Relaxed structures: SrThBr6

In a sheet of SrThBr6, one Br atom in 24 (next to 2 Th) was replaced by S or I. All runs used one cell of 32 atoms, in which the atoms and the in-plane lattice relaxed.

A sheet of SrThBr6, relaxed in HSE06:
32
Lattice="4.3747 9.2987 0 -8.7493 0 0 0 0 22.7311" pbc="T T F"
Br -4.375 2.325 6.515
Br 0 2.325 6.515
Br -2.187 5.087 7.181
Br 2.187 5.087 7.181
Br -2.187 8.861 7.181
Br 2.187 8.861 7.181
Th -6.562 2.325 8.523
Th -2.187 2.325 8.523
Sr -4.375 6.974 8.55
Sr 0 6.974 8.55
Br -4.375 0.653 9.711
Br 0 0.653 9.711
Br -4.375 3.996 9.711
Br 0 3.996 9.711
Br -2.187 6.974 10.749
Br 2.187 6.974 10.749
Br -6.562 2.325 11.982
Br -2.187 2.325 11.982
Br -4.375 5.303 13.02
Br 0 5.303 13.02
Br -4.375 8.646 13.02
Br 0 8.646 13.02
Sr -4.375 2.325 14.181
Sr 0 2.325 14.181
Th -2.187 6.974 14.208
Th 2.187 6.974 14.208
Br -6.562 0.438 15.55
Br -2.187 0.438 15.55
Br -6.562 4.212 15.55
Br -2.187 4.212 15.55
Br -4.375 6.974 16.216
Br 0 6.974 16.216

A sheet of SrThBr6, relaxed in PBEsol:
32
Lattice="4.3358 9.1496 0 -8.6716 0 0 0 0 22.7311" pbc="T T F"
Br -4.336 2.287 6.622
Br 0 2.287 6.622
Br -2.168 5.02 7.259
Br 2.168 5.02 7.259
Br -2.168 8.704 7.259
Br 2.168 8.704 7.259
Th -6.504 2.287 8.626
Th -2.168 2.287 8.626
Sr -4.336 6.862 8.589
Sr 0 6.862 8.589
Br -4.336 0.61 9.777
Br 0 0.61 9.777
Br -4.336 3.965 9.777
Br 0 3.965 9.777
Br -2.168 6.862 10.802
Br 2.168 6.862 10.802
Br -6.504 2.287 11.929
Br -2.168 2.287 11.929
Br -4.336 5.185 12.954
Br 0 5.185 12.954
Br -4.336 8.54 12.954
Br 0 8.54 12.954
Sr -4.336 2.287 14.142
Sr 0 2.287 14.142
Th -2.168 6.862 14.105
Th 2.168 6.862 14.105
Br -6.504 0.445 15.472
Br -2.168 0.445 15.472
Br -6.504 4.129 15.472
Br -2.168 4.129 15.472
Br -4.336 6.862 16.109
Br 0 6.862 16.109

A sheet of SrThBr6, relaxed in r2SCAN:
32
Lattice="4.3765 9.3011 0 -8.7529 0 0 0 0 22.7311" pbc="T T F"
Br -4.376 2.325 6.512
Br 0 2.325 6.512
Br -2.188 5.1 7.171
Br 2.188 5.1 7.171
Br -2.188 8.852 7.171
Br 2.188 8.852 7.171
Th -6.565 2.325 8.531
Th -2.188 2.325 8.531
Sr -4.376 6.976 8.538
Sr 0 6.976 8.538
Br -4.376 0.639 9.722
Br 0 0.639 9.722
Br -4.376 4.011 9.722
Br 0 4.011 9.722
Br -2.188 6.976 10.743
Br 2.188 6.976 10.743
Br -6.565 2.325 11.988
Br -2.188 2.325 11.988
Br -4.376 5.29 13.009
Br 0 5.29 13.009
Br -4.376 8.662 13.009
Br 0 8.662 13.009
Sr -4.376 2.325 14.193
Sr 0 2.325 14.193
Th -2.188 6.976 14.2
Th 2.188 6.976 14.2
Br -6.565 0.449 15.56
Br -2.188 0.449 15.56
Br -6.565 4.202 15.56
Br -2.188 4.202 15.56
Br -4.376 6.976 16.219
Br 0 6.976 16.219

A sheet of SrThBr6, relaxed in HISS:
32
Lattice="4.3981 9.2485 0 -8.7962 0 0 0 0 22.7311" pbc="T T F"
Br -4.398 2.312 6.584
Br 0 2.312 6.584
Br -2.199 5.066 7.241
Br 2.199 5.066 7.241
Br -2.199 8.807 7.241
Br 2.199 8.807 7.241
Th -6.597 2.312 8.591
Th -2.199 2.312 8.591
Sr -4.398 6.936 8.58
Sr 0 6.936 8.58
Br -4.398 0.633 9.746
Br 0 0.633 9.746
Br -4.398 3.991 9.746
Br 0 3.991 9.746
Br -2.199 6.936 10.797
Br 2.199 6.936 10.797
Br -6.597 2.312 11.934
Br -2.199 2.312 11.934
Br -4.398 5.257 12.985
Br 0 5.257 12.985
Br -4.398 8.616 12.985
Br 0 8.616 12.985
Th -2.199 6.936 14.14
Th 2.199 6.936 14.14
Sr -4.398 2.312 14.151
Sr 0 2.312 14.151
Br -6.597 0.442 15.491
Br -2.199 0.442 15.491
Br -6.597 4.183 15.491
Br -2.199 4.183 15.491
Br -4.398 6.936 16.147
Br 0 6.936 16.147

S substituting for Br (next to 2 Th) in a sheet of SrThBr6, 1 in 24, spin-polarized, relaxed in HSE06:
32
Lattice="4.3431 9.2599 0 -8.6813 -0.0022 0 0 0 22.7311" pbc="T T F"
Br -4.167 2.315 6.389
Br -0.173 2.313 6.389
Br 2.169 5.105 6.921
Br -2.165 8.782 6.921
Br -2.167 5.048 7.291
Br 2.17 8.84 7.291
Th -6.51 2.313 8.096
Sr -4.339 6.943 8.533
Sr 0.002 6.944 8.548
Th -2.17 2.314 8.68
Br -4.529 0.674 9.638
Br 0.189 0.675 9.639
Br -4.528 3.953 9.639
Br 0.19 3.954 9.638
Br -2.183 6.892 10.729
Br 2.187 6.996 10.729
Br -2.17 2.314 11.819
Br -6.51 2.313 12.321
Br -0.004 5.247 12.998
Br 0.007 8.641 12.998
Br -4.344 5.239 13.062
Br -4.334 8.647 13.062
Th 2.146 6.935 14.226
Th -2.142 6.953 14.226
Sr -4.352 2.333 14.313
Sr 0.013 2.295 14.313
Br -2.24 0.41 15.643
Br -2.099 4.217 15.643
Br -6.393 0.349 15.732
Br -6.627 4.277 15.732
S 0.002 6.944 16.071
Br -4.339 6.943 16.23

S substituting for Br (next to 2 Th) in a sheet of SrThBr6, 1 in 24, spin-polarized, relaxed in PBEsol:
32
Lattice="4.2897 9.118 0 -8.5702 -0.0042 0 0 0 22.7311" pbc="T T F"
Br -4.119 2.28 6.479
Br -0.164 2.276 6.479
Br 2.141 5.046 7.01
Br -2.134 8.627 7.01
Br -2.137 4.979 7.341
Br 2.144 8.694 7.341
Th -6.427 2.276 8.202
Sr -4.282 6.835 8.568
Sr 0.003 6.837 8.585
Th -2.141 2.278 8.75
Br -4.463 0.637 9.707
Br 0.179 0.638 9.71
Br -4.462 3.917 9.71
Br 0.18 3.918 9.707
Br -2.156 6.781 10.766
Br 2.163 6.892 10.766
Br -2.141 2.278 11.839
Br -6.427 2.276 12.257
Br 0.004 5.126 12.925
Br 0.003 8.548 12.925
Br -4.286 5.124 12.998
Br -4.278 8.545 12.998
Th -2.106 6.835 14.135
Th 2.113 6.839 14.135
Sr -4.295 2.303 14.275
Sr 0.012 2.252 14.275
Br -2.22 0.412 15.588
Br -2.062 4.143 15.588
Br -6.297 0.354 15.662
Br -6.556 4.198 15.662
S 0.003 6.837 15.935
Br -4.282 6.835 16.132

S substituting for Br (next to 2 Th) in a sheet of SrThBr6, 1 in 24, spin-polarized, relaxed in r2SCAN:
32
Lattice="4.3431 9.2673 0 -8.6837 -0.0011 0 0 0 22.7311" pbc="T T F"
Br -4.178 2.318 6.398
Br -0.164 2.315 6.398
Br 2.169 5.117 6.934
Br -2.167 8.783 6.934
Br -2.168 5.063 7.273
Br 2.169 8.837 7.273
Th -6.512 2.316 8.129
Sr -4.341 6.949 8.519
Sr 0.001 6.95 8.534
Th -2.171 2.316 8.689
Br -4.521 0.66 9.66
Br 0.178 0.66 9.661
Br -4.519 3.972 9.661
Br 0.179 3.972 9.66
Br -2.184 6.896 10.719
Br 2.186 7.004 10.719
Br -2.171 2.316 11.856
Br -6.512 2.316 12.292
Br -4.341 5.233 13.047
Br -0.002 5.238 12.984
Br -4.341 8.665 13.047
Br 0.004 8.662 12.984
Th 2.144 6.944 14.218
Th -2.142 6.956 14.218
Sr -4.35 2.338 14.304
Sr 0.009 2.295 14.304
Br -2.243 0.423 15.65
Br -2.098 4.21 15.65
Br -6.398 0.37 15.726
Br -6.627 4.262 15.726
S 0.001 6.95 16.059
Br -4.341 6.949 16.232

S substituting for Br (next to 2 Th) in a sheet of SrThBr6, 1 in 24, spin-polarized, relaxed in HISS:
32
Lattice="4.3538 9.22 0 -8.7047 -0.0012 0 0 0 22.7311" pbc="T T F"
Br -4.186 2.306 6.44
Br -0.166 2.303 6.44
Br 2.175 5.091 6.974
Br -2.173 8.737 6.974
Br -2.173 5.032 7.336
Br 2.175 8.797 7.336
Th -6.528 2.304 8.154
Sr -4.351 6.914 8.563
Sr 0.001 6.914 8.577
Th -2.176 2.304 8.717
Br -4.539 0.661 9.671
Br 0.186 0.661 9.673
Br -4.538 3.948 9.673
Br 0.187 3.947 9.671
Br -2.189 6.863 10.765
Br 2.191 6.966 10.765
Br -2.176 2.304 11.811
Br -6.528 2.304 12.286
Br -4.353 5.203 13.025
Br -0.003 5.21 12.97
Br -4.35 8.624 13.025
Br 0.005 8.619 12.97
Th -2.152 6.923 14.167
Th 2.154 6.906 14.167
Sr -4.371 2.325 14.292
Sr 0.02 2.283 14.292
Br -2.243 0.412 15.589
Br -2.109 4.196 15.589
Br -6.426 0.356 15.676
Br -6.631 4.251 15.676
S 0.001 6.914 16.026
Br -4.351 6.914 16.171

I substituting for Br (next to 2 Th) in a sheet of SrThBr6, 1 in 24, relaxed in HSE06:
32
Lattice="4.4053 9.3079 0 -8.8106 0 0 0 0 22.7311" pbc="T T F"
Br -4.405 2.325 6.547
Br 0 2.329 6.547
Br -2.203 5.093 7.205
Br 2.203 5.093 7.205
Br -2.203 8.869 7.205
Br 2.203 8.869 7.205
Th -6.608 2.327 8.551
Th -2.203 2.327 8.551
Sr -4.405 6.981 8.563
Sr 0 6.981 8.556
Br -4.405 0.649 9.719
Br 0 0.65 9.713
Br -4.405 4.004 9.713
Br 0 4.005 9.719
Br -2.194 6.981 10.77
Br 2.194 6.981 10.77
Br -6.608 2.327 11.927
Br -2.203 2.327 11.927
Br -4.405 5.309 12.989
Br 0 5.319 13.041
Br 0 8.643 13.041
Br -4.405 8.653 12.989
Sr -4.405 2.319 14.136
Sr 0 2.335 14.136
Th -2.225 6.981 14.175
Th 2.225 6.981 14.175
Br -6.638 0.462 15.489
Br -2.173 0.462 15.489
Br -6.578 4.192 15.489
Br -2.233 4.192 15.489
Br -4.405 6.981 16.188
I 0 6.981 16.48

I substituting for Br (next to 2 Th) in a sheet of SrThBr6, 1 in 24, relaxed in PBEsol:
32
Lattice="4.3588 9.1598 0 -8.7175 0 0 0 0 22.7311" pbc="T T F"
Br -4.359 2.288 6.636
Br 0 2.292 6.636
Br -2.18 5.025 7.269
Br 2.18 5.025 7.269
Br -2.18 8.714 7.269
Br 2.18 8.714 7.269
Th -6.538 2.29 8.634
Th -2.179 2.29 8.634
Sr -4.359 6.87 8.592
Sr 0 6.87 8.588
Br -4.359 0.608 9.778
Br 0 0.61 9.771
Br -4.359 3.97 9.771
Br 0 3.972 9.778
Br -2.172 6.87 10.806
Br 2.172 6.87 10.806
Br -6.538 2.29 11.895
Br -2.179 2.29 11.895
Br -4.359 5.193 12.932
Br -4.359 8.547 12.932
Br 0 5.205 12.979
Br 0 8.534 12.979
Sr -4.359 2.28 14.108
Sr 0 2.299 14.108
Th -2.201 6.87 14.089
Th 2.201 6.87 14.089
Br -6.566 0.467 15.427
Br -2.151 0.467 15.427
Br -6.51 4.113 15.427
Br -2.207 4.113 15.427
Br -4.359 6.87 16.097
I 0 6.87 16.381

I substituting for Br (next to 2 Th) in a sheet of SrThBr6, 1 in 24, relaxed in r2SCAN:
32
Lattice="4.4041 9.3131 0 -8.8082 0 0 0 0 22.7311" pbc="T T F"
Br -4.404 2.326 6.536
Br 0 2.33 6.536
Br -2.203 5.106 7.189
Br 2.203 5.106 7.189
Br -2.203 8.864 7.189
Br 2.203 8.864 7.189
Th -6.606 2.328 8.549
Th -2.202 2.328 8.549
Sr -4.404 6.985 8.547
Sr 0 6.985 8.541
Br -4.404 0.636 9.725
Br 0 0.638 9.72
Br -4.404 4.019 9.72
Br 0 4.02 9.725
Br -2.194 6.985 10.756
Br 2.194 6.985 10.756
Br -6.606 2.328 11.941
Br -2.202 2.328 11.941
Br -4.404 5.3 12.983
Br 0 5.31 13.033
Br -4.404 8.67 12.983
Br 0 8.66 13.033
Sr -4.404 2.319 14.15
Sr 0 2.337 14.15
Th -2.224 6.985 14.178
Th 2.224 6.985 14.178
Br -6.637 0.473 15.504
Br -2.171 0.473 15.504
Br -6.575 4.183 15.504
Br -2.233 4.183 15.504
Br -4.404 6.985 16.2
I 0 6.985 16.497

I substituting for Br (next to 2 Th) in a sheet of SrThBr6, 1 in 24, relaxed in HISS:
32
Lattice="4.4239 9.2586 0 -8.8478 0 0 0 0 22.7311" pbc="T T F"
Br -4.424 2.313 6.602
Br 0 2.317 6.602
Br -2.213 5.071 7.254
Br 2.213 5.071 7.254
Br -2.213 8.817 7.254
Br 2.213 8.817 7.254
Th -6.636 2.315 8.604
Th -2.212 2.315 8.604
Sr -4.424 6.944 8.586
Sr 0 6.944 8.58
Br -4.424 0.63 9.748
Br 0 0.632 9.742
Br -4.424 3.997 9.742
Br 0 3.999 9.748
Br -2.203 6.944 10.805
Br 2.203 6.944 10.805
Br -6.636 2.315 11.894
Br -2.212 2.315 11.894
Br -4.424 5.266 12.96
Br 0 5.277 13.012
Br -4.424 8.622 12.96
Br 0 8.611 13.012
Sr -4.424 2.306 14.114
Sr 0 2.323 14.114
Th -2.235 6.944 14.121
Th 2.235 6.944 14.121
Br -6.666 0.465 15.44
Br -2.181 0.465 15.44
Br -6.605 4.165 15.44
Br -2.243 4.165 15.44
Br -4.424 6.944 16.131
I 0 6.944 16.426
